AgTl5 (P4/mmm)

This crystal was derived from AgIn5 (P4/mmm) by replacing In by Tl.

Structure relaxed by PBEsol in the program VASP. Relaxed separately: the machine-learned potential PET-OMAD-S and r2SCAN (VASP).

Computing times, on virtual CPUs of a shared AMD EPYC server
Method | k-points | One run
PBEsol (VASP) | 13×13×3 | 1.7 min on 1 CPU
r2SCAN (VASP) | 13×13×3 | 2.4 min on 2 CPUs
OFR2 (VASP) | 13×13×3 | 69 s on 4 CPUs
HSE06 (VASP) | 14×14×4 | 1.7 h on 16 CPUs
PET-OMAD-S | n/a | under 1 s on 1 CPU
One run is the wall time to compute the 6-atom cell from scratch, at fixed geometry with those k-points, plus any analysis of its bands, orbitals and charges, which differs between methods. HSE06 (VASP) takes its exact exchange from every second k-point along each axis.

The density of states is a broadened average over interpolated bands, and can be 20% or more from the value at the Fermi level itself.

{"space_group": "P4/mmm (No. 123)", "abc_angstrom": [3.425, 3.425, 13.437], "angles": [90, 90, 90], "sites": [["Ag", "1a", 0, 0, 0], ["Tl", "1d", 0.5, 0.5, 0.5], ["Tl", "2g", 0, 0, 0.3175], ["Tl", "2h", 0.5, 0.5, 0.1368]]}

At 0 K, PBEsol finds no imaginary vibration at the zone centre, though PET-OMAD-S finds a vibration that is very soft or unstable. In PBEsol it is unstable against its elements.

Property | PBEsol | PET-OMAD-S | r2SCAN
Formation energy (eV/atom) | 0.056 | 0.041 | n/a
Volume per atom (Å³) | 26.28 | 26.16 | 27.71
Bulk modulus (GPa) | 40 | 38 | 35
Density of states at E_F (states/eV per atom) | 0.50 | n/a | 0.50
Shear modulus (GPa) | 5 | 7 | 4
Debye temperature from elasticity (K) | 75 | 86 | 69
Highest phonon at Γ (cm⁻¹) | 92 | 95 | n/a

It has no band gap in PBEsol. It has none in HSE06 either.